Relaxed structures: Hf3ZrN4

In Hf3ZrN4, every Zr atom was replaced by Ti or Ta. Each began in the structure of Hf3ZrN4, and the atoms and the lattice relaxed within its symmetry.

Hf3ZrN4 (P4/mmm), relaxed in r2SCAN (our DFT code):
{"group": "P4/mmm", "cell": {"a": 3.208, "c": 9.096}, "sites": [["Hf", "1d", 0.5, 0.5, 0.5], ["Hf", "2g", 0, 0, 0.2486], ["N", "1a", 0, 0, 0], ["N", "1b", 0, 0, 0.5], ["N", "2h", 0.5, 0.5, 0.2533], ["Zr", "1c", 0.5, 0.5, 0]]}

Hf3ZrN4 (P4/mmm), relaxed in optB88-vdW (VASP):
{"group": "P4/mmm", "cell": {"a": 3.215, "c": 9.11}, "sites": [["Hf", "1d", 0.5, 0.5, 0.5], ["Hf", "2g", 0, 0, 0.2488], ["N", "1a", 0, 0, 0], ["N", "1b", 0, 0, 0.5], ["N", "2h", 0.5, 0.5, 0.2532], ["Zr", "1c", 0.5, 0.5, 0]]}

Hf3ZrN4 (P4/mmm), relaxed in SCAN (VASP):
{"group": "P4/mmm", "cell": {"a": 3.19, "c": 9.046}, "sites": [["Hf", "1d", 0.5, 0.5, 0.5], ["Hf", "2g", 0, 0, 0.2493], ["N", "1a", 0, 0, 0], ["N", "1b", 0, 0, 0.5], ["N", "2h", 0.5, 0.5, 0.2539], ["Zr", "1c", 0.5, 0.5, 0]]}

Hf3ZrN4 (P4/mmm), relaxed in mBEEF (VASP):
{"group": "P4/mmm", "cell": {"a": 3.185, "c": 9.029}, "sites": [["Hf", "1d", 0.5, 0.5, 0.5], ["Hf", "2g", 0, 0, 0.2491], ["N", "1a", 0, 0, 0], ["N", "1b", 0, 0, 0.5], ["N", "2h", 0.5, 0.5, 0.2538], ["Zr", "1c", 0.5, 0.5, 0]]}

Hf3ZrN4 (P4/mmm), relaxed in HSE06 (our DFT code):
{"group": "P4/mmm", "cell": {"a": 3.202, "c": 9.077}, "sites": [["Hf", "1d", 0.5, 0.5, 0.5], ["Hf", "2g", 0, 0, 0.2477], ["N", "1a", 0, 0, 0], ["N", "1b", 0, 0, 0.5], ["N", "2h", 0.5, 0.5, 0.2529], ["Zr", "1c", 0.5, 0.5, 0]]}

Hf3ZrN4 (P4/mmm), relaxed in rev-vdW-DF2 (CP2K):
{"group": "P4/mmm", "cell": {"a": 3.206, "c": 9.077}, "sites": [["Hf", "1d", 0.5, 0.5, 0.5], ["Hf", "2g", 0, 0, 0.2487], ["N", "1a", 0, 0, 0], ["N", "1b", 0, 0, 0.5], ["N", "2h", 0.5, 0.5, 0.2542], ["Zr", "1c", 0.5, 0.5, 0]]}

Hf3TiN4 (P4/mmm), relaxed in optB88-vdW (VASP):
{"group": "P4/mmm", "cell": {"a": 3.168, "c": 8.957}, "sites": [["Hf", "1d", 0.5, 0.5, 0.5], ["Hf", "2g", 0, 0, 0.24], ["N", "1a", 0, 0, 0], ["N", "1b", 0, 0, 0.5], ["N", "2h", 0.5, 0.5, 0.2469], ["Ti", "1c", 0.5, 0.5, 0]]}

Hf3TiN4 (P4/mmm), relaxed in SCAN (VASP):
{"group": "P4/mmm", "cell": {"a": 3.142, "c": 8.893}, "sites": [["Hf", "1d", 0.5, 0.5, 0.5], ["Hf", "2g", 0, 0, 0.2397], ["N", "1a", 0, 0, 0], ["N", "1b", 0, 0, 0.5], ["N", "2h", 0.5, 0.5, 0.2475], ["Ti", "1c", 0.5, 0.5, 0]]}

Hf3TiN4 (P4/mmm), relaxed in mBEEF (VASP):
{"group": "P4/mmm", "cell": {"a": 3.138, "c": 8.878}, "sites": [["Hf", "1d", 0.5, 0.5, 0.5], ["Hf", "2g", 0, 0, 0.2398], ["N", "1a", 0, 0, 0], ["N", "1b", 0, 0, 0.5], ["N", "2h", 0.5, 0.5, 0.2477], ["Ti", "1c", 0.5, 0.5, 0]]}

Hf3TiN4 (P4/mmm), relaxed in rev-vdW-DF2 (CP2K):
{"group": "P4/mmm", "cell": {"a": 3.155, "c": 8.916}, "sites": [["Hf", "1d", 0.5, 0.5, 0.5], ["Hf", "2g", 0, 0, 0.2404], ["N", "1a", 0, 0, 0], ["N", "1b", 0, 0, 0.5], ["N", "2h", 0.5, 0.5, 0.2472], ["Ti", "1c", 0.5, 0.5, 0]]}

Hf3TaN4 (P4/mmm), unstable to distortion according to a learned potential, relaxed in r2SCAN (our DFT code):
{"group": "P4/mmm", "cell": {"a": 3.176, "c": 8.993}, "sites": [["Hf", "1d", 0.5, 0.5, 0.5], ["Hf", "2g", 0, 0, 0.2433], ["N", "1a", 0, 0, 0], ["N", "1b", 0, 0, 0.5], ["N", "2h", 0.5, 0.5, 0.2505], ["Ta", "1c", 0.5, 0.5, 0]]}

Hf3TaN4 (P4/mmm), unstable to distortion according to a learned potential, relaxed in PBEsol (our DFT code):
{"group": "P4/mmm", "cell": {"a": 3.16, "c": 8.939}, "sites": [["Hf", "1d", 0.5, 0.5, 0.5], ["Hf", "2g", 0, 0, 0.2454], ["N", "1a", 0, 0, 0], ["N", "1b", 0, 0, 0.5], ["N", "2h", 0.5, 0.5, 0.2492], ["Ta", "1c", 0.5, 0.5, 0]]}

Hf3TaN4 (P4/mmm), unstable to distortion according to a learned potential, relaxed in optB88-vdW (VASP):
{"group": "P4/mmm", "cell": {"a": 3.185, "c": 9.013}, "sites": [["Hf", "1d", 0.5, 0.5, 0.5], ["Hf", "2g", 0, 0, 0.2448], ["N", "1a", 0, 0, 0], ["N", "1b", 0, 0, 0.5], ["N", "2h", 0.5, 0.5, 0.2504], ["Ta", "1c", 0.5, 0.5, 0]]}

Hf3TaN4 (P4/mmm), unstable to distortion according to a learned potential, relaxed in SCAN (VASP):
{"group": "P4/mmm", "cell": {"a": 3.156, "c": 8.939}, "sites": [["Hf", "1d", 0.5, 0.5, 0.5], ["Hf", "2g", 0, 0, 0.2435], ["N", "1a", 0, 0, 0], ["N", "1b", 0, 0, 0.5], ["N", "2h", 0.5, 0.5, 0.2508], ["Ta", "1c", 0.5, 0.5, 0]]}

Hf3TaN4 (P4/mmm), unstable to distortion according to a learned potential, relaxed in mBEEF (VASP):
{"group": "P4/mmm", "cell": {"a": 3.15, "c": 8.921}, "sites": [["Hf", "1d", 0.5, 0.5, 0.5], ["Hf", "2g", 0, 0, 0.2426], ["N", "1a", 0, 0, 0], ["N", "1b", 0, 0, 0.5], ["N", "2h", 0.5, 0.5, 0.251], ["Ta", "1c", 0.5, 0.5, 0]]}

Hf3TaN4 (P4/mmm), unstable to distortion according to a learned potential, relaxed in HSE06 (our DFT code):
{"group": "P4/mmm", "cell": {"a": 3.168, "c": 8.995}, "sites": [["Hf", "1d", 0.5, 0.5, 0.5], ["Hf", "2g", 0, 0, 0.2426], ["N", "1a", 0, 0, 0], ["N", "1b", 0, 0, 0.5], ["N", "2h", 0.5, 0.5, 0.2501], ["Ta", "1c", 0.5, 0.5, 0]]}

Hf3TaN4 (P4/mmm), unstable to distortion according to a learned potential, relaxed in rev-vdW-DF2 (CP2K):
{"group": "P4/mmm", "cell": {"a": 3.168, "c": 8.968}, "sites": [["Hf", "1d", 0.5, 0.5, 0.5], ["Hf", "2g", 0, 0, 0.245], ["N", "1a", 0, 0, 0], ["N", "1b", 0, 0, 0.5], ["N", "2h", 0.5, 0.5, 0.2498], ["Ta", "1c", 0.5, 0.5, 0]]}

Hf3TaN4 (P4/mmm), held on the lattice of Hf3ZrN4, relaxed in r2SCAN (our DFT code):
{"group": "P4/mmm", "cell": {"a": 3.208, "c": 9.095}, "sites": [["Hf", "1d", 0.5, 0.5, 0.5], ["Hf", "2g", 0, 0, 0.2422], ["N", "1a", 0, 0, 0], ["N", "1b", 0, 0, 0.5], ["N", "2h", 0.5, 0.5, 0.2506], ["Ta", "1c", 0.5, 0.5, 0]]}

Hf3TaN4 (P4/mmm), held on the lattice of Hf3ZrN4, relaxed in PBEsol (our DFT code):
{"group": "P4/mmm", "cell": {"a": 3.19, "c": 9.039}, "sites": [["Hf", "1d", 0.5, 0.5, 0.5], ["Hf", "2g", 0, 0, 0.2446], ["N", "1a", 0, 0, 0], ["N", "1b", 0, 0, 0.5], ["N", "2h", 0.5, 0.5, 0.2492], ["Ta", "1c", 0.5, 0.5, 0]]}

Hf3TaN4 (P4/mmm), held on the lattice of Hf3ZrN4, relaxed in optB88-vdW (VASP):
{"group": "P4/mmm", "cell": {"a": 3.215, "c": 9.11}, "sites": [["Hf", "1d", 0.5, 0.5, 0.5], ["Hf", "2g", 0, 0, 0.2439], ["N", "1a", 0, 0, 0], ["N", "1b", 0, 0, 0.5], ["N", "2h", 0.5, 0.5, 0.2505], ["Ta", "1c", 0.5, 0.5, 0]]}

Hf3TaN4 (P4/mmm), held on the lattice of Hf3ZrN4, relaxed in SCAN (VASP):
{"group": "P4/mmm", "cell": {"a": 3.19, "c": 9.046}, "sites": [["Hf", "1d", 0.5, 0.5, 0.5], ["Hf", "2g", 0, 0, 0.2419], ["N", "1a", 0, 0, 0], ["N", "1b", 0, 0, 0.5], ["N", "2h", 0.5, 0.5, 0.251], ["Ta", "1c", 0.5, 0.5, 0]]}

Hf3TaN4 (P4/mmm), held on the lattice of Hf3ZrN4, relaxed in mBEEF (VASP):
{"group": "P4/mmm", "cell": {"a": 3.185, "c": 9.029}, "sites": [["Hf", "1d", 0.5, 0.5, 0.5], ["Hf", "2g", 0, 0, 0.241], ["N", "1a", 0, 0, 0], ["N", "1b", 0, 0, 0.5], ["N", "2h", 0.5, 0.5, 0.2512], ["Ta", "1c", 0.5, 0.5, 0]]}

Hf3TaN4 (P4/mmm), held on the lattice of Hf3ZrN4, relaxed in HSE06 (our DFT code):
{"group": "P4/mmm", "cell": {"a": 3.202, "c": 9.077}, "sites": [["Hf", "1d", 0.5, 0.5, 0.5], ["Hf", "2g", 0, 0, 0.2413], ["N", "1a", 0, 0, 0], ["N", "1b", 0, 0, 0.5], ["N", "2h", 0.5, 0.5, 0.2504], ["Ta", "1c", 0.5, 0.5, 0]]}

Hf3TaN4 (P4/mmm), held on the lattice of Hf3ZrN4, relaxed in rev-vdW-DF2 (CP2K):
{"group": "P4/mmm", "cell": {"a": 3.206, "c": 9.077}, "sites": [["Hf", "1d", 0.5, 0.5, 0.5], ["Hf", "2g", 0, 0, 0.2443], ["N", "1a", 0, 0, 0], ["N", "1b", 0, 0, 0.5], ["N", "2h", 0.5, 0.5, 0.2498], ["Ta", "1c", 0.5, 0.5, 0]]}
